Relaxed structures: SnPt4S3Se7

In SnPt4S3Se7, one S atom in 12 (site 2 of 3) was replaced by As or Br. All runs used one cell of 60 atoms, in which the atoms and the lattice relaxed.

SnPt4S3Se7 (P3m1), relaxed in rVV10 (our DFT code):
{"group": "P3m1", "cell": {"a": 3.782, "c": 26.494}, "sites": [["Pt", "1a", 0, 0, 0.0013], ["Pt", "1a", 0, 0, 0.1883], ["Pt", "1a", 0, 0, 0.3866], ["Pt", "1a", 0, 0, 0.8143], ["S", "1b", "1/3", "2/3", 0.1432], ["S", "1b", "1/3", "2/3", 0.7692], ["S", "1b", "1/3", "2/3", 0.9563], ["Se", "1b", "1/3", "2/3", 0.3362], ["Se", "1b", "1/3", "2/3", 0.5422], ["Se", "1c", "2/3", "1/3", 0.0509], ["Se", "1c", "2/3", "1/3", 0.238], ["Se", "1c", "2/3", "1/3", 0.4374], ["Se", "1c", "2/3", "1/3", 0.6675], ["Se", "1c", "2/3", "1/3", 0.8636], ["Sn", "1a", 0, 0, 0.6053]]}

SnPt4S3Se7 (P3m1), relaxed in BEEF-vdW (VASP) (doubtful: it relaxed to a cell whose proportions differ from the given one's by over 8%):
{"group": "P3m1", "cell": {"a": 3.737, "c": 29.896}, "sites": [["Pt", "1a", 0, 0, 0.1847], ["Pt", "1a", 0, 0, 0.6139], ["Pt", "1a", 0, 0, 0.812], ["Pt", "1a", 0, 0, 0.9986], ["S", "1b", "1/3", "2/3", 0.0385], ["S", "1b", "1/3", "2/3", 0.2247], ["S", "1b", "1/3", "2/3", 0.8518], ["Se", "1b", "1/3", "2/3", 0.4503], ["Se", "1b", "1/3", "2/3", 0.6587], ["Se", "1c", "2/3", "1/3", 0.1408], ["Se", "1c", "2/3", "1/3", 0.3399], ["Se", "1c", "2/3", "1/3", 0.5688], ["Se", "1c", "2/3", "1/3", 0.7678], ["Se", "1c", "2/3", "1/3", 0.9545], ["Sn", "1a", 0, 0, 0.3949]]}

SnPt4S3Se7 (P3m1), relaxed in HSE06+D3(BJ) (our DFT code):
{"group": "P3m1", "cell": {"a": 3.665, "c": 25.174}, "sites": [["Pt", "1a", 0, 0, 0.0025], ["Pt", "1a", 0, 0, 0.1873], ["Pt", "1a", 0, 0, 0.383], ["Pt", "1a", 0, 0, 0.8176], ["S", "1b", "1/3", "2/3", 0.1415], ["S", "1b", "1/3", "2/3", 0.7716], ["S", "1b", "1/3", "2/3", 0.9567], ["Se", "1b", "1/3", "2/3", 0.3319], ["Se", "1b", "1/3", "2/3", 0.541], ["Se", "1c", "2/3", "1/3", 0.0529], ["Se", "1c", "2/3", "1/3", 0.2378], ["Se", "1c", "2/3", "1/3", 0.4348], ["Se", "1c", "2/3", "1/3", 0.6684], ["Se", "1c", "2/3", "1/3", 0.8679], ["Sn", "1a", 0, 0, 0.6052]]}

As substituting for S (site 2 of 3) in SnPt4S3Se7 (P3m1), 1 in 12, relaxed in r2SCAN+D3(BJ) (our DFT code):
{"group": "P3m1", "cell": {"a": 7.405, "c": 26.541}, "sites": [["As", "1a", 0, 0, 0.2323], ["Pt", "1b", "1/3", "2/3", 0.0007], ["Pt", "1b", "1/3", "2/3", 0.1852], ["Pt", "1b", "1/3", "2/3", 0.6139], ["Pt", "1b", "1/3", "2/3", 0.8139], ["Pt", "3d", 0.3332, 0.1666, 0.0008], ["Pt", "3d", 0.3333, 0.1667, 0.6139], ["Pt", "3d", 0.3335, 0.1667, 0.8139], ["Pt", "3d", 0.3377, 0.1688, 0.1847], ["S", "1a", 0, 0, 0.0448], ["S", "1a", 0, 0, 0.858], ["S", "3d", 0, 0.5, 0.858], ["S", "3d", 0.5003, 0.0005, 0.0449], ["S", "3d", 0.5017, 0.0034, 0.2282], ["Se", "1a", 0, 0, 0.452], ["Se", "1a", 0, 0, 0.663], ["Se", "1c", "2/3", "1/3", 0.1293], ["Se", "1c", "2/3", "1/3", 0.3306], ["Se", "1c", "2/3", "1/3", 0.5642], ["Se", "1c", "2/3", "1/3", 0.7653], ["Se", "1c", "2/3", "1/3", 0.9524], ["Se", "3d", 0.1652, 0.3305, 0.138], ["Se", "3d", 0.1665, 0.333, 0.9523], ["Se", "3d", 0.1666, 0.3332, 0.7654], ["Se", "3d", 0.1667, 0.3333, 0.5642], ["Se", "3d", 0.1667, 0.3335, 0.3304], ["Se", "3d", 0.5, 0, 0.663], ["Se", "3d", 0.5007, 0.0014, 0.4523], ["Sn", "1b", "1/3", "2/3", 0.3917], ["Sn", "3d", 0.3334, 0.1667, 0.3909]]}

As substituting for S (site 2 of 3) in SnPt4S3Se7 (P3m1), 1 in 12, relaxed in rVV10 (our DFT code):
{"group": "P3m1", "cell": {"a": 7.585, "c": 26.29}, "sites": [["As", "1a", 0, 0, 0.2361], ["Pt", "1b", "1/3", "2/3", 0.1875], ["Pt", "1b", "1/3", "2/3", 0.613], ["Pt", "1b", "1/3", "2/3", 0.8119], ["Pt", "1b", "1/3", "2/3", 0.9995], ["Pt", "3d", 0.3332, 0.1666, 0.9995], ["Pt", "3d", "1/3", "1/6", 0.613], ["Pt", "3d", 0.3335, 0.1668, 0.8119], ["Pt", "3d", 0.3381, 0.169, 0.1872], ["S", "1a", 0, 0, 0.0446], ["S", "1a", 0, 0, 0.8572], ["S", "3d", 0.5, 0, 0.8572], ["S", "3d", 0.5004, 0.0008, 0.0447], ["S", "3d", 0.5019, 0.0038, 0.2314], ["Se", "1a", 0, 0, 0.4561], ["Se", "1a", 0, 0, 0.6636], ["Se", "1c", "2/3", "1/3", 0.13], ["Se", "1c", "2/3", "1/3", 0.3303], ["Se", "1c", "2/3", "1/3", 0.5621], ["Se", "1c", "2/3", "1/3", 0.7619], ["Se", "1c", "2/3", "1/3", 0.9498], ["Se", "3d", 0.1651, 0.3303, 0.139], ["Se", "3d", 0.1666, 0.3332, 0.9498], ["Se", "3d", 0.1666, 0.3332, 0.7621], ["Se", "3d", 0.1667, 0.3334, 0.562], ["Se", "3d", 0.1668, 0.3336, 0.33], ["Se", "3d", 0.5, 0, 0.6635], ["Se", "3d", 0.5011, 0.0021, 0.4566], ["Sn", "1b", "1/3", "2/3", 0.3942], ["Sn", "3d", 0.3333, 0.1666, 0.3927]]}

As substituting for S (site 2 of 3) in SnPt4S3Se7 (P3m1), 1 in 12, relaxed in BEEF-vdW (VASP):
{"group": "P3m1", "cell": {"a": 7.508, "c": 28.669}, "sites": [["As", "1a", 0, 0, 0.231], ["Pt", "1b", "1/3", "2/3", 0.0045], ["Pt", "1b", "1/3", "2/3", 0.1873], ["Pt", "1b", "1/3", "2/3", 0.6115], ["Pt", "1b", "1/3", "2/3", 0.8149], ["Pt", "3d", 0.3333, 0.1667, 0.0046], ["Pt", "3d", 0.3334, 0.1667, 0.6115], ["Pt", "3d", 0.3334, 0.1667, 0.8149], ["Pt", "3d", 0.3385, 0.1693, 0.1868], ["S", "1a", 0, 0, 0.0458], ["S", "1a", 0, 0, 0.8562], ["S", "3d", 0.5, 0, 0.8562], ["S", "3d", 0.5003, 0.0007, 0.0458], ["S", "3d", 0.5019, 0.0038, 0.2274], ["Se", "1a", 0, 0, 0.4443], ["Se", "1a", 0, 0, 0.6579], ["Se", "1c", "2/3", "1/3", 0.1335], ["Se", "1c", "2/3", "1/3", 0.3297], ["Se", "1c", "2/3", "1/3", 0.5648], ["Se", "1c", "2/3", "1/3", 0.7691], ["Se", "1c", "2/3", "1/3", 0.9589], ["Se", "3d", 0, 0.5, 0.6579], ["Se", "3d", 0.165, 0.3301, 0.1428], ["Se", "3d", 0.1664, 0.3328, 0.9588], ["Se", "3d", 0.1664, 0.3328, 0.3293], ["Se", "3d", 0.1667, 0.3333, 0.5648], ["Se", "3d", 0.1667, 0.3334, 0.7692], ["Se", "3d", 0.5006, 0.0012, 0.4446], ["Sn", "1b", "1/3", "2/3", 0.3873], ["Sn", "3d", 0.3334, 0.1667, 0.3867]]}

As substituting for S (site 2 of 3) in SnPt4S3Se7 (P3m1), 1 in 12, relaxed in r2SCAN+rVV10 (our DFT code):
{"group": "P3m1", "cell": {"a": 7.409, "c": 26.603}, "sites": [["As", "1a", 0, 0, 0.232], ["Pt", "1b", "1/3", "2/3", 0.001], ["Pt", "1b", "1/3", "2/3", 0.1849], ["Pt", "1b", "1/3", "2/3", 0.6137], ["Pt", "1b", "1/3", "2/3", 0.8142], ["Pt", "3d", 0.3332, 0.1666, 0.0011], ["Pt", "3d", 0.3333, 0.1667, 0.6136], ["Pt", "3d", 0.3335, 0.1667, 0.8142], ["Pt", "3d", 0.3377, 0.1688, 0.1844], ["S", "1a", 0, 0, 0.0451], ["S", "1a", 0, 0, 0.8583], ["S", "3d", 0, 0.5, 0.8582], ["S", "3d", 0.5003, 0.0006, 0.0452], ["S", "3d", 0.5017, 0.0035, 0.2279], ["Se", "1a", 0, 0, 0.4519], ["Se", "1a", 0, 0, 0.6628], ["Se", "1c", "2/3", "1/3", 0.1287], ["Se", "1c", "2/3", "1/3", 0.3306], ["Se", "1c", "2/3", "1/3", 0.5641], ["Se", "1c", "2/3", "1/3", 0.7655], ["Se", "1c", "2/3", "1/3", 0.9527], ["Se", "3d", 0.1653, 0.3306, 0.1377], ["Se", "3d", 0.1665, 0.333, 0.9527], ["Se", "3d", 0.1666, 0.3332, 0.7656], ["Se", "3d", 0.1667, 0.3334, 0.5641], ["Se", "3d", 0.1667, 0.3335, 0.3304], ["Se", "3d", 0.5, 0, 0.6627], ["Se", "3d", 0.5007, 0.0014, 0.4522], ["Sn", "1b", "1/3", "2/3", 0.3916], ["Sn", "3d", 0.3334, 0.1667, 0.3909]]}

Br substituting for S (site 2 of 3) in SnPt4S3Se7 (P3m1), 1 in 12, relaxed in r2SCAN+D3(BJ) (our DFT code):
{"group": "P3m1", "cell": {"a": 7.395, "c": 27.051}, "sites": [["Br", "1a", 0, 0, 0.2335], ["Pt", "1b", "1/3", "2/3", 0.1795], ["Pt", "1b", "1/3", "2/3", 0.6166], ["Pt", "1b", "1/3", "2/3", 0.8137], ["Pt", "1b", "1/3", "2/3", 0.9981], ["Pt", "3d", 0.3332, 0.1666, 0.9972], ["Pt", "3d", 0.3333, 0.1666, 0.6166], ["Pt", "3d", 0.3336, 0.1668, 0.8138], ["Pt", "3d", 0.3438, 0.1719, 0.1781], ["S", "1a", 0, 0, 0.0404], ["S", "1a", 0, 0, 0.8572], ["S", "3d", 0, 0.5, 0.857], ["S", "3d", 0.5012, 0.0024, 0.0409], ["S", "3d", 0.5014, 0.0028, 0.2227], ["Se", "1a", 0, 0, 0.4564], ["Se", "1a", 0, 0, 0.665], ["Se", "1c", "2/3", "1/3", 0.1292], ["Se", "1c", "2/3", "1/3", 0.3368], ["Se", "1c", "2/3", "1/3", 0.5678], ["Se", "1c", "2/3", "1/3", 0.7659], ["Se", "1c", "2/3", "1/3", 0.9495], ["Se", "3d", 0.1666, 0.3331, 0.7659], ["Se", "3d", 0.1667, 0.3334, 0.5678], ["Se", "3d", 0.167, 0.334, 0.1317], ["Se", "3d", 0.1673, 0.3347, 0.9497], ["Se", "3d", 0.1682, 0.3364, 0.3375], ["Se", "3d", 0.5, 0, 0.6649], ["Se", "3d", 0.5009, 0.0019, 0.457], ["Sn", "1b", "1/3", "2/3", 0.3982], ["Sn", "3d", 0.3337, 0.1668, 0.3966]]}

Br substituting for S (site 2 of 3) in SnPt4S3Se7 (P3m1), 1 in 12, relaxed in rVV10 (our DFT code):
{"group": "P3m1", "cell": {"a": 7.577, "c": 26.63}, "sites": [["Br", "1a", 0, 0, 0.2381], ["Pt", "1b", "1/3", "2/3", 0.1823], ["Pt", "1b", "1/3", "2/3", 0.6154], ["Pt", "1b", "1/3", "2/3", 0.8119], ["Pt", "1b", "1/3", "2/3", 0.9977], ["Pt", "3d", 0.3332, 0.1666, 0.9969], ["Pt", "3d", 0.3333, 0.1666, 0.6154], ["Pt", "3d", 0.3336, 0.1668, 0.8119], ["Pt", "3d", 0.3432, 0.1716, 0.1808], ["S", "1a", 0, 0, 0.0416], ["S", "1a", 0, 0, 0.8568], ["S", "3d", 0.5, 0.0001, 0.8567], ["S", "3d", 0.5012, 0.0025, 0.0419], ["S", "3d", 0.5014, 0.0029, 0.2266], ["Se", "1a", 0, 0, 0.4593], ["Se", "1a", 0, 0, 0.6654], ["Se", "1c", "2/3", "1/3", 0.1305], ["Se", "1c", "2/3", "1/3", 0.3346], ["Se", "1c", "2/3", "1/3", 0.5651], ["Se", "1c", "2/3", "1/3", 0.7625], ["Se", "1c", "2/3", "1/3", 0.9476], ["Se", "3d", 0, 0.5, 0.6653], ["Se", "3d", 0.1666, 0.3332, 0.7626], ["Se", "3d", 0.1667, 0.3333, 0.5649], ["Se", "3d", 0.1668, 0.3337, 0.1329], ["Se", "3d", 0.1671, 0.3342, 0.9479], ["Se", "3d", 0.1698, 0.3396, 0.3359], ["Se", "3d", 0.5022, 0.0044, 0.4605], ["Sn", "1b", "1/3", "2/3", 0.4004], ["Sn", "3d", 0.3336, 0.1668, 0.3968]]}

Br substituting for S (site 2 of 3) in SnPt4S3Se7 (P3m1), 1 in 12, relaxed in r2SCAN+rVV10 (our DFT code):
{"group": "P3m1", "cell": {"a": 7.397, "c": 27.16}, "sites": [["Br", "1a", 0, 0, 0.2333], ["Pt", "1b", "1/3", "2/3", 0.1795], ["Pt", "1b", "1/3", "2/3", 0.6163], ["Pt", "1b", "1/3", "2/3", 0.8138], ["Pt", "1b", "1/3", "2/3", 0.9983], ["Pt", "3d", 0.3332, 0.1666, 0.9974], ["Pt", "3d", 0.3333, 0.1666, 0.6163], ["Pt", "3d", 0.3336, 0.1668, 0.8139], ["Pt", "3d", 0.3439, 0.1719, 0.1781], ["S", "1a", 0, 0, 0.0406], ["S", "1a", 0, 0, 0.8572], ["S", "3d", 0, 0.5, 0.8571], ["S", "3d", 0.5012, 0.0025, 0.041], ["S", "3d", 0.5014, 0.0028, 0.2227], ["Se", "1a", 0, 0, 0.4562], ["Se", "1a", 0, 0, 0.6645], ["Se", "1c", "2/3", "1/3", 0.1293], ["Se", "1c", "2/3", "1/3", 0.337], ["Se", "1c", "2/3", "1/3", 0.5676], ["Se", "1c", "2/3", "1/3", 0.7661], ["Se", "1c", "2/3", "1/3", 0.9498], ["Se", "3d", 0.1665, 0.3331, 0.7661], ["Se", "3d", 0.1667, 0.3334, 0.5676], ["Se", "3d", 0.167, 0.3341, 0.1318], ["Se", "3d", 0.1673, 0.3347, 0.95], ["Se", "3d", 0.168, 0.336, 0.3376], ["Se", "3d", 0.5, 0, 0.6645], ["Se", "3d", 0.5011, 0.0022, 0.4569], ["Sn", "1b", "1/3", "2/3", 0.3981], ["Sn", "3d", 0.3337, 0.1668, 0.3966]]}
